Relaxed structures: AlNbO4

In AlNbO4, every Al atom was replaced by Sc, Ti or La. Each began in the structure of AlNbO4, and the atoms and the lattice relaxed within its symmetry.

ScNbO4 (P-4m2), unstable to distortion according to a learned potential, relaxed in LDA (VASP):
{"group": "P-4m2", "cell": {"a": 3.458, "c": 5.085}, "sites": [["Nb", "1a", 0, 0, 0], ["O", "2g", 0, 0.5, 0.2893], ["O", "2g", 0, 0.5, 0.8169], ["Sc", "1c", 0.5, 0.5, 0.5]]}

TiNbO4 (P-4m2), spin-polarized, unstable to distortion according to a learned potential, relaxed in LDA (VASP):
{"group": "P-4m2", "cell": {"a": 3.427, "c": 4.972}, "sites": [["Nb", "1a", 0, 0, 0], ["O", "2g", 0, 0.5, 0.3092], ["O", "2g", 0, 0.5, 0.8094], ["Ti", "1c", 0.5, 0.5, 0.5]]}

ScNbO4 (P-4m2), held on the lattice of AlNbO4, relaxed in LDA (VASP):
{"group": "P-4m2", "cell": {"a": 3.357, "c": 5.056}, "sites": [["Nb", "1a", 0, 0, 0], ["O", "2g", 0, 0.5, 0.2827], ["O", "2g", 0, 0.5, 0.8079], ["Sc", "1c", 0.5, 0.5, 0.5]]}
